Relaxed structures: Hf4Ti2Al3C3

In Hf4Ti2Al3C3, one C atom in 6 (site 2 of 2) was replaced by B, N or Ge. All runs used one cell of 24 atoms, in which the atoms and the lattice relaxed.

Hf4Ti2Al3C3 (C2/c), relaxed in HSE06:
{"group": "C2/c", "cell": {"a": 9.597, "b": 5.544, "c": 14.418, "beta": 102.83}, "sites": [["Al", "4e", 0, 0.1154, 0.75], ["Al", "8f", 0.1511, 0.432, 0.2496], ["C", "4c", 0.25, 0.25, 0], ["C", "8f", 0.081, 0.2568, 0.5], ["Hf", "8f", 0.1134, 0.0817, 0.0897], ["Hf", "8f", 0.2192, 0.084, 0.4104], ["Ti", "8f", 0.0578, 0.4159, 0.9212]]}

Hf4Ti2Al3C3 (C2/c), relaxed in HISS:
{"group": "C2/c", "cell": {"a": 9.567, "b": 5.527, "c": 14.384, "beta": 102.82}, "sites": [["Al", "4e", 0, 0.1152, 0.75], ["Al", "8f", 0.1512, 0.4319, 0.2496], ["C", "4c", 0.25, 0.25, 0], ["C", "8f", 0.0808, 0.2575, 0.5], ["Hf", "8f", 0.1135, 0.0815, 0.0897], ["Hf", "8f", 0.2191, 0.0841, 0.4103], ["Ti", "8f", 0.0578, 0.4158, 0.9213]]}

B substituting for C (site 2 of 2) in Hf4Ti2Al3C3 (C2/c), 1 in 6, relaxed in r2SCAN:
24
Lattice="4.8244 -2.786 0.0015 4.8236 2.7846 0.0022 -3.2119 0.0022 14.1003" pbc="T T T"
C 2.413 -1.394 0.001
B 5.608 -1.358 0.002
C 4.036 1.364 0.002
Ti 3.982 -0.449 1.131
Hf 0.808 -0.494 1.281
Hf 7.276 -0.452 1.285
Al 4.026 -2.135 3.539
Al 2.573 0.372 3.541
Al 5.471 0.371 3.539
Hf 0.8 -0.465 5.787
Hf 7.238 -0.458 5.789
Ti 4.026 -0.466 5.939
C 2.429 -1.365 7.053
C 5.63 -1.392 7.051
C 4.006 1.367 7.053
Ti 2.409 0.468 8.165
Hf -0.803 0.46 8.315
Hf 5.634 0.467 8.317
Al 0.968 -0.375 10.565
Al 3.861 -0.374 10.563
Al 2.413 2.136 10.565
Hf -0.776 0.448 12.821
Hf 5.601 0.437 12.821
Ti 2.421 0.507 12.973

B substituting for C (site 2 of 2) in Hf4Ti2Al3C3 (C2/c), 1 in 6, relaxed in PBEsol:
24
Lattice="4.7933 -2.7681 0.0016 4.7926 2.7668 0.0022 -3.191 0.002 14.0402" pbc="T T T"
C 2.397 -1.385 0.001
B 5.572 -1.348 0.002
C 4.01 1.355 0.002
Ti 3.953 -0.445 1.125
Hf 0.803 -0.492 1.275
Hf 7.231 -0.449 1.278
Al 4.002 -2.127 3.524
Al 2.55 0.375 3.525
Al 5.442 0.37 3.524
Hf 0.795 -0.463 5.765
Hf 7.192 -0.454 5.767
Ti 4.001 -0.463 5.918
C 2.414 -1.355 7.023
C 5.594 -1.383 7.022
C 3.98 1.357 7.022
Ti 2.393 0.465 8.126
Hf -0.797 0.457 8.277
Hf 5.598 0.465 8.279
Al 0.958 -0.376 10.52
Al 3.84 -0.376 10.518
Al 2.398 2.13 10.521
Hf -0.77 0.444 12.768
Hf 5.564 0.433 12.768
Ti 2.406 0.506 12.919

B substituting for C (site 2 of 2) in Hf4Ti2Al3C3 (C2/c), 1 in 6, relaxed in HSE06:
24
Lattice="4.8231 -2.7849 0.0015 4.8223 2.7836 0.0023 -3.2109 0.0027 14.1007" pbc="T T T"
C 2.412 -1.392 0.001
B 5.601 -1.347 0.002
C 4.041 1.353 0.002
Ti 3.977 -0.449 1.124
Hf 0.809 -0.489 1.279
Hf 7.276 -0.453 1.282
Al 4.025 -2.137 3.54
Al 2.571 0.374 3.543
Al 5.473 0.372 3.539
Hf 0.797 -0.466 5.79
Hf 7.236 -0.455 5.792
Ti 4.028 -0.467 5.948
C 2.435 -1.353 7.053
C 5.628 -1.392 7.051
C 3.999 1.355 7.053
Ti 2.407 0.469 8.157
Hf -0.802 0.457 8.313
Hf 5.635 0.468 8.314
Al 0.966 -0.378 10.566
Al 3.864 -0.374 10.56
Al 2.411 2.137 10.566
Hf 5.6 0.435 12.824
Hf -0.78 0.45 12.823
Ti 2.423 0.509 12.98

B substituting for C (site 2 of 2) in Hf4Ti2Al3C3 (C2/c), 1 in 6, relaxed in HISS:
24
Lattice="4.8089 -2.7765 0.0017 4.8082 2.7753 0.0026 -3.2007 0.0029 14.0691" pbc="T T T"
C 2.404 -1.387 0.001
B 5.582 -1.338 0.003
C 4.031 1.345 0.002
Ti 3.965 -0.448 1.121
Hf 0.806 -0.485 1.276
Hf 7.256 -0.452 1.28
Al 4.012 -2.132 3.533
Al 2.565 0.373 3.536
Al 5.459 0.371 3.531
Hf 0.794 -0.465 5.777
Hf 7.215 -0.452 5.779
Ti 4.017 -0.466 5.935
C 2.431 -1.345 7.038
C 3.985 1.348 7.037
C 0.803 1.389 7.034
Ti 2.399 0.468 8.138
Hf -0.799 0.454 8.295
Hf 5.62 0.467 8.296
Al 0.964 -0.381 10.543
Al 3.856 -0.369 10.535
Al 2.4 2.13 10.542
Hf 5.583 0.433 12.796
Hf -0.779 0.45 12.794
Ti 2.417 0.508 12.952

N substituting for C (site 2 of 2) in Hf4Ti2Al3C3 (C2/c), 1 in 6, relaxed in r2SCAN:
24
Lattice="4.7855 -2.764 -0.0012 4.7845 2.7622 -0.0013 -3.195 0.0002 14.032" pbc="T T T"
C 2.391 -1.38 -0.001
N 5.572 -1.365 -0.001
C 4 1.358 -0.001
Ti 3.99 -0.465 1.113
Hf 7.174 -0.466 1.254
Hf 0.797 -0.449 1.26
Al 3.981 -2.136 3.497
Al 2.538 0.378 3.5
Al 5.436 0.375 3.493
Hf 0.79 -0.464 5.749
Hf 7.175 -0.457 5.749
Ti 3.99 -0.465 5.894
C 2.407 -1.356 7.015
C 0.795 1.38 7.015
C 3.97 1.352 7.015
Ti 2.387 0.461 8.135
Hf -0.798 0.453 8.282
Hf 5.587 0.461 8.279
Al 0.939 -0.377 10.537
Al 3.842 -0.373 10.528
Al 2.386 2.133 10.534
Hf -0.812 0.467 12.771
Hf 5.583 0.461 12.773
Ti 2.39 0.456 12.917

N substituting for C (site 2 of 2) in Hf4Ti2Al3C3 (C2/c), 1 in 6, relaxed in PBEsol:
24
Lattice="4.7572 -2.748 -0.0008 4.7562 2.7463 -0.0009 -3.1749 0.0003 13.9717" pbc="T T T"
C 2.377 -1.372 0
N 5.538 -1.354 -0.001
C 3.978 1.349 -0.001
Ti 3.967 -0.464 1.102
Hf 7.131 -0.464 1.245
Hf 0.792 -0.444 1.25
Al 3.959 -2.128 3.483
Al 2.519 0.377 3.486
Al 5.409 0.378 3.478
Hf 0.785 -0.462 5.729
Hf 7.133 -0.454 5.728
Ti 3.968 -0.463 5.873
C 2.394 -1.347 6.985
C 3.946 1.343 6.985
C 0.791 1.372 6.985
Ti 2.372 0.459 8.097
Hf -0.793 0.449 8.243
Hf 5.554 0.458 8.24
Al 0.929 -0.377 10.492
Al 3.825 -0.374 10.483
Al 2.373 2.124 10.489
Hf -0.808 0.466 12.722
Hf 5.551 0.458 12.724
Ti 2.378 0.452 12.868

N substituting for C (site 2 of 2) in Hf4Ti2Al3C3 (C2/c), 1 in 6, relaxed in HSE06:
24
Lattice="4.7849 -2.7636 -0.0015 4.7838 2.7617 -0.0017 -3.1955 0 14.0227" pbc="T T T"
C 2.391 -1.38 -0.001
N 5.566 -1.355 -0.002
C 4.006 1.347 -0.001
Ti 3.986 -0.466 1.1
Hf 7.176 -0.467 1.248
Hf 0.797 -0.447 1.255
Al 3.981 -2.136 3.494
Al 2.536 0.378 3.498
Al 5.435 0.375 3.488
Hf 0.786 -0.466 5.749
Hf 7.172 -0.454 5.748
Ti 3.991 -0.466 5.9
C 2.412 -1.345 7.01
C 3.963 1.341 7.01
C 0.795 1.379 7.01
Ti 2.384 0.462 8.12
Hf -0.798 0.45 8.273
Hf 5.588 0.461 8.269
Al 0.938 -0.377 10.531
Al 3.842 -0.373 10.52
Al 2.385 2.134 10.527
Hf -0.815 0.467 12.767
Hf 5.58 0.457 12.769
Ti 2.39 0.458 12.919

N substituting for C (site 2 of 2) in Hf4Ti2Al3C3 (C2/c), 1 in 6, relaxed in HISS:
24
Lattice="4.7698 -2.7548 -0.0015 4.7685 2.7527 -0.0018 -3.1855 -0.0001 13.9911" pbc="T T T"
C 2.384 -1.376 -0.001
N 5.547 -1.349 -0.002
C 3.995 1.339 -0.001
Ti 3.972 -0.464 1.098
Hf 7.154 -0.466 1.246
Hf 0.795 -0.447 1.254
Al 3.968 -2.129 3.486
Al 2.526 0.378 3.49
Al 5.417 0.373 3.48
Hf 0.783 -0.464 5.734
Hf 7.149 -0.452 5.734
Ti 3.979 -0.465 5.887
C 2.406 -1.337 6.994
C 3.948 1.333 6.994
C 0.792 1.375 6.995
Ti 2.375 0.461 8.101
Hf -0.795 0.447 8.256
Hf 5.571 0.46 8.252
Al 0.935 -0.375 10.508
Al 3.829 -0.374 10.496
Al 2.378 2.129 10.504
Hf -0.812 0.465 12.736
Hf 5.562 0.454 12.739
Ti 2.383 0.458 12.89

Ge substituting for C (site 2 of 2) in Hf4Ti2Al3C3 (C2/c), 1 in 6, relaxed in r2SCAN:
24
Lattice="4.8987 -2.8298 0.0014 4.8981 2.8288 0.0035 -3.2598 0.0057 14.1022" pbc="T T T"
C 2.449 -1.415 0.001
Ge 5.691 -1.375 0.003
C 4.094 1.393 0.002
Ti 3.901 -0.373 1.21
Hf 0.834 -0.652 1.371
Hf 7.531 -0.391 1.377
Al 4.136 -2.129 3.583
Al 5.55 0.326 3.581
Al 2.583 0.397 3.584
Hf 0.814 -0.473 5.8
Hf 7.352 -0.461 5.801
Ti 4.088 -0.47 5.953
C 2.467 -1.387 7.051
C 0.821 1.418 7.054
C 4.069 1.393 7.055
Ti 2.447 0.477 8.154
Hf -0.811 0.469 8.304
Hf 5.719 0.475 8.309
Al 1.03 -0.395 10.527
Al 3.867 -0.402 10.52
Al 2.451 2.208 10.526
Hf -0.664 0.372 12.734
Hf 5.557 0.359 12.733
Ti 2.46 0.683 12.897

Ge substituting for C (site 2 of 2) in Hf4Ti2Al3C3 (C2/c), 1 in 6, relaxed in PBEsol:
24
Lattice="4.8645 -2.81 0.0023 4.864 2.809 0.0045 -3.2343 0.0059 14.0548" pbc="T T T"
C 2.431 -1.404 0.001
Ge 5.649 -1.362 0.004
C 4.065 1.382 0.003
Ti 3.864 -0.366 1.208
Hf 0.827 -0.655 1.363
Hf 7.485 -0.383 1.372
Al 4.109 -2.122 3.576
Al 5.52 0.327 3.574
Al 2.555 0.401 3.574
Hf 0.811 -0.471 5.786
Hf 7.304 -0.458 5.788
Ti 4.062 -0.468 5.938
C 2.453 -1.376 7.028
C 0.818 1.407 7.031
C 4.041 1.38 7.032
Ti 2.431 0.474 8.124
Hf -0.803 0.464 8.271
Hf 5.681 0.471 8.277
Al 1.019 -0.398 10.488
Al 3.848 -0.406 10.482
Al 2.436 2.205 10.49
Hf -0.65 0.367 12.695
Hf 5.514 0.353 12.694
Ti 2.446 0.688 12.854

Ge substituting for C (site 2 of 2) in Hf4Ti2Al3C3 (C2/c), 1 in 6, relaxed in HSE06:
24
Lattice="4.8993 -2.831 0.0014 4.8978 2.8285 0.0038 -3.2594 0.0068 14.0904" pbc="T T T"
C 2.448 -1.414 0
Ge 5.687 -1.368 0.003
C 4.1 1.382 0.003
Ti 3.898 -0.375 1.2
Hf 0.836 -0.647 1.366
Hf 7.532 -0.395 1.371
Al 4.138 -2.131 3.578
Al 5.553 0.326 3.575
Al 2.581 0.399 3.581
Hf 0.811 -0.474 5.797
Hf 7.352 -0.459 5.798
Ti 4.09 -0.471 5.956
C 2.474 -1.376 7.045
C 0.822 1.418 7.049
C 4.062 1.38 7.049
Ti 2.445 0.479 8.14
Hf -0.811 0.466 8.295
Hf 5.722 0.476 8.3
Al 1.028 -0.396 10.521
Al 3.868 -0.405 10.511
Al 2.451 2.21 10.519
Hf -0.669 0.375 12.728
Hf 5.56 0.356 12.728
Ti 2.463 0.685 12.897

Ge substituting for C (site 2 of 2) in Hf4Ti2Al3C3 (C2/c), 1 in 6, relaxed in HISS:
24
Lattice="4.8839 -2.8223 0.0015 4.8822 2.8194 0.004 -3.2487 0.0073 14.0571" pbc="T T T"
C 2.44 -1.409 0.001
Ge 5.667 -1.361 0.003
C 4.089 1.374 0.003
Ti 3.888 -0.375 1.196
Hf 0.834 -0.64 1.363
Hf 7.506 -0.395 1.369
Al 4.124 -2.126 3.569
Al 5.536 0.326 3.565
Al 2.576 0.396 3.572
Hf 0.808 -0.472 5.781
Hf 7.328 -0.456 5.783
Ti 4.078 -0.47 5.941
C 2.469 -1.367 7.029
C 0.819 1.414 7.032
C 4.047 1.372 7.032
Ti 2.437 0.478 8.122
Hf -0.808 0.464 8.277
Hf 5.705 0.475 8.282
Al 1.023 -0.394 10.497
Al 3.858 -0.403 10.487
Al 2.444 2.2 10.495
Hf -0.67 0.376 12.697
Hf 5.544 0.356 12.698
Ti 2.456 0.681 12.867
